Relaxed structures: Rh2Co8Pt

In Rh2Co8Pt, a fraction x of the Rh atoms was replaced by Ni. Every composition used one cell of 11 atoms with 2 of these sites, and the atoms and the lattice relaxed.

Rh2Co8Pt (C2/m), spin-polarized, relaxed in r2SCAN:
{"group": "C2/m", "cell": {"a": 13.074, "b": 3.636, "c": 5.792, "beta": 106.01}, "sites": [["Co", "4i", 0.0434, 0.5, 0.7178], ["Co", "4i", 0.0876, 0, 0.4588], ["Co", "4i", 0.1385, 0.5, 0.1796], ["Co", "4i", 0.1818, 0, 0.9094], ["Pt", "2a", 0, 0, 0], ["Rh", "4i", 0.2251, 0.5, 0.6433]]}

Rh2Co8Pt (C2/m), spin-polarized, relaxed in PBEsol:
{"group": "C2/m", "cell": {"a": 12.93, "b": 3.597, "c": 5.677, "beta": 105.37}, "sites": [["Co", "4i", 0.0433, 0.5, 0.718], ["Co", "4i", 0.0871, 0, 0.4598], ["Co", "4i", 0.1383, 0.5, 0.1762], ["Co", "4i", 0.1824, 0, 0.9087], ["Pt", "2a", 0, 0, 0], ["Rh", "4i", 0.2256, 0.5, 0.6413]]}

NiRhCo8Pt (Cm), spin-polarized, relaxed in PBEsol:
{"group": "Cm", "cell": {"a": 12.837, "b": 3.566, "c": 5.602, "beta": 104.96}, "sites": [["Co", "2a", 0.0437, 0.5, 0.7169], ["Co", "2a", 0.0885, 0, 0.4593], ["Co", "2a", 0.1407, 0.5, 0.1809], ["Co", "2a", 0.1843, 0, 0.9147], ["Co", "2a", 0.3163, 0.5, 0.0981], ["Co", "2a", 0.3617, 0, 0.8181], ["Co", "2a", 0.4102, 0.5, 0.535], ["Co", "2a", 0.4526, 0, 0.2815], ["Ni", "2a", 0.2742, 0, 0.3592], ["Pt", "2a", 0.0002, 0, 0.0008], ["Rh", "2a", 0.2275, 0.5, 0.6354]]}

Ni2Co8Pt (C2/m), spin-polarized, relaxed in r2SCAN:
{"group": "C2/m", "cell": {"a": 12.836, "b": 3.607, "c": 5.481, "beta": 103.65}, "sites": [["Co", "4i", 0.0512, 0.5, 0.7177], ["Co", "4i", 0.0933, 0, 0.4681], ["Co", "4i", 0.14, 0.5, 0.1873], ["Co", "4i", 0.1863, 0, 0.9083], ["Ni", "4i", 0.2292, 0.5, 0.6331], ["Pt", "2a", 0, 0, 0]]}

Ni2Co8Pt (C2/m), spin-polarized, relaxed in PBEsol:
{"group": "C2/m", "cell": {"a": 12.701, "b": 3.535, "c": 5.524, "beta": 104.79}, "sites": [["Co", "4i", 0.0478, 0.5, 0.7173], ["Co", "4i", 0.0921, 0, 0.4645], ["Co", "4i", 0.1411, 0.5, 0.1868], ["Co", "4i", 0.1854, 0, 0.9069], ["Ni", "4i", 0.2277, 0.5, 0.6353], ["Pt", "2a", 0, 0, 0]]}
